Relaxed structures: InGa3As2Sb2

Shear strain was applied to InGa3As2Sb2 between [001] and [010]. The strain is the decrease of the right angle between them, in hundredths of a radian. Indices refer to the conventional cell of the ordered crystal (Pm). On the hexagonal axes of the simpler crystal in which Ga and In aren't told apart, [010] is of the type <11-20>. Only the atoms relaxed in the strained cells.

InGa3As2Sb2 (Pm), relaxed in PBE (VASP):
{"group": "Pm", "cell": {"a": 7.49, "b": 4.305, "c": 7.499, "beta": 109.51}, "sites": [["As", "1a", 0.6244, 0, 0.8737], ["As", "1b", 0.13, 0.5, 0.8895], ["Ga", "1a", 0.5057, 0, 0.5155], ["Ga", "1a", 0.995, 0, 0.9856], ["Ga", "1b", 0.4951, 0.5, 0.9855], ["In", "1b", 0.0041, 0.5, 0.5171], ["Sb", "1a", 0.1337, 0, 0.3639], ["Sb", "1b", 0.612, 0.5, 0.3693]]}

InGa3As2Sb2 (Pm), +1.12% shear strain between [001] and [010], relaxed in PBE (VASP):
8
Lattice="-2.5017 -0.014 -7.0599 0.0241 4.3049 0 7.499 0.042 -0.0004" pbc="T T T"
Ga 4.926 4.329 -7.025
As 4.989 0.029 -4.409
Sb 1.25 2.167 -4.321
Ga 2.625 4.317 -3.57
Ga 6.164 2.185 -3.496
Sb 2.394 0.018 -0.944
As 6.357 2.19 -0.918
In 3.879 2.166 -0.029

InGa3As2Sb2 (Pm), +2.25% shear strain between [001] and [010], relaxed in PBE (VASP):
8
Lattice="-2.5017 -0.0282 -7.0599 0.0484 4.3049 0 7.499 0.0844 -0.0004" pbc="T T T"
Ga 4.95 4.354 -7.025
As 4.989 0.059 -4.409
Sb 1.263 2.182 -4.32
Ga 2.649 4.331 -3.57
Ga 6.176 2.217 -3.496
Sb 2.394 0.035 -0.944
As 6.369 2.228 -0.918
In 3.891 2.179 -0.029

InGa3As2Sb2 (Pm), +3.38% shear strain between [001] and [010], relaxed in PBE (VASP):
8
Lattice="-2.5017 -0.0423 -7.0599 0.0727 4.3049 0 7.499 0.1267 -0.0004" pbc="T T T"
Ga 4.975 4.379 -7.025
As 4.989 0.089 -4.409
Sb 1.275 2.197 -4.32
Ga 2.674 4.344 -3.571
Ga 6.189 2.251 -3.495
Sb 2.394 0.052 -0.945
As 6.38 2.266 -0.918
In 3.903 2.192 -0.029
